Relaxed structures: RhPdNi2Ge2

A uniaxial stress strained RhPdNi2Ge2 along [100]. Positive strain is tensile. The atoms and the rest of the lattice relaxed, so that the only stress is the imposed one.

RhPdNi2Ge2 (P4mm), relaxed in PBEsol (GPAW):
{"group": "P4mm", "cell": {"a": 3.543, "c": 6.239}, "sites": [["Ge", "1a", 0, 0, 0.749], ["Ge", "1b", 0.5, 0.5, 0.251], ["Ni", "2c", 0, 0.5, 0.0001], ["Pd", "1b", 0.5, 0.5, 0.6417], ["Rh", "1a", 0, 0, 0.3591]]}

RhPdNi2Ge2 (P4mm), -0.75% uniaxial strain along [100], relaxed in r2SCAN (VASP):
{"group": "Pmm2", "cell": {"a": 3.533, "b": 3.576, "c": 6.25}, "sites": [["Ge", "1a", 0, 0, 0.7501], ["Ge", "1d", 0.5, 0.5, 0.25], ["Ni", "1b", 0, 0.5, 0.9995], ["Ni", "1c", 0.5, 0, 0.0009], ["Pd", "1d", 0.5, 0.5, 0.6415], ["Rh", "1a", 0, 0, 0.359]]}

RhPdNi2Ge2 (P4mm), -0.75% uniaxial strain along [100], relaxed in PBEsol (GPAW):
{"group": "Pmm2", "cell": {"a": 3.516, "b": 3.56, "c": 6.248}, "sites": [["Ge", "1a", 0, 0, 0.749], ["Ge", "1d", 0.5, 0.5, 0.251], ["Ni", "1b", 0, 0.5, 0.9992], ["Ni", "1c", 0.5, 0, 0.0009], ["Pd", "1d", 0.5, 0.5, 0.6415], ["Rh", "1a", 0, 0, 0.3593]]}

RhPdNi2Ge2 (P4mm), +0.75% uniaxial strain along [100], relaxed in r2SCAN (VASP):
{"group": "Pmm2", "cell": {"a": 3.544, "b": 3.587, "c": 6.232}, "sites": [["Ge", "1a", 0, 0, 0.2497], ["Ge", "1d", 0.5, 0.5, 0.7502], ["Ni", "1b", 0, 0.5, 0.0005], ["Ni", "1c", 0.5, 0, 0.9991], ["Pd", "1d", 0.5, 0.5, 0.3581], ["Rh", "1a", 0, 0, 0.6414]]}

RhPdNi2Ge2 (P4mm), +0.75% uniaxial strain along [100], relaxed in PBEsol (GPAW):
{"group": "Pmm2", "cell": {"a": 3.525, "b": 3.569, "c": 6.232}, "sites": [["Ge", "1a", 0, 0, 0.2509], ["Ge", "1d", 0.5, 0.5, 0.7491], ["Ni", "1b", 0, 0.5, 0.0007], ["Ni", "1c", 0.5, 0, 0.9991], ["Pd", "1d", 0.5, 0.5, 0.3581], ["Rh", "1a", 0, 0, 0.6411]]}

RhPdNi2Ge2 (P4mm), +1.5% uniaxial strain along [100], relaxed in r2SCAN (VASP):
{"group": "Pmm2", "cell": {"a": 3.527, "b": 3.613, "c": 6.226}, "sites": [["Ge", "1a", 0, 0, 0.2497], ["Ge", "1d", 0.5, 0.5, 0.7503], ["Ni", "1b", 0, 0.5, 0.0012], ["Ni", "1c", 0.5, 0, 0.9984], ["Pd", "1d", 0.5, 0.5, 0.358], ["Rh", "1a", 0, 0, 0.6415]]}

RhPdNi2Ge2 (P4mm), +1.5% uniaxial strain along [100], relaxed in PBEsol (GPAW):
{"group": "Pmm2", "cell": {"a": 3.507, "b": 3.596, "c": 6.227}, "sites": [["Ge", "1a", 0, 0, 0.2509], ["Ge", "1d", 0.5, 0.5, 0.7491], ["Ni", "1b", 0, 0.5, 0.0015], ["Ni", "1c", 0.5, 0, 0.9983], ["Pd", "1d", 0.5, 0.5, 0.358], ["Rh", "1a", 0, 0, 0.6412]]}

RhPdNi2Ge2 (P4mm), +1.5% uniaxial strain along [100], other dimensions held, relaxed in r2SCAN (VASP):
{"group": "Pmm2", "cell": {"a": 3.56, "b": 3.613, "c": 6.24}, "sites": [["Ge", "1a", 0, 0, 0.2496], ["Ge", "1d", 0.5, 0.5, 0.7504], ["Ni", "1b", 0, 0.5, 0.0006], ["Ni", "1c", 0.5, 0, 0.999], ["Pd", "1d", 0.5, 0.5, 0.3578], ["Rh", "1a", 0, 0, 0.6416]]}

RhPdNi2Ge2 (P4mm), +1.5% uniaxial strain along [100], other dimensions held, relaxed in PBEsol (GPAW):
{"group": "Pmm2", "cell": {"a": 3.543, "b": 3.596, "c": 6.239}, "sites": [["Ge", "1a", 0, 0, 0.2507], ["Ge", "1d", 0.5, 0.5, 0.7493], ["Ni", "1b", 0, 0.5, 0.0008], ["Ni", "1c", 0.5, 0, 0.9989], ["Pd", "1d", 0.5, 0.5, 0.3578], ["Rh", "1a", 0, 0, 0.6414]]}
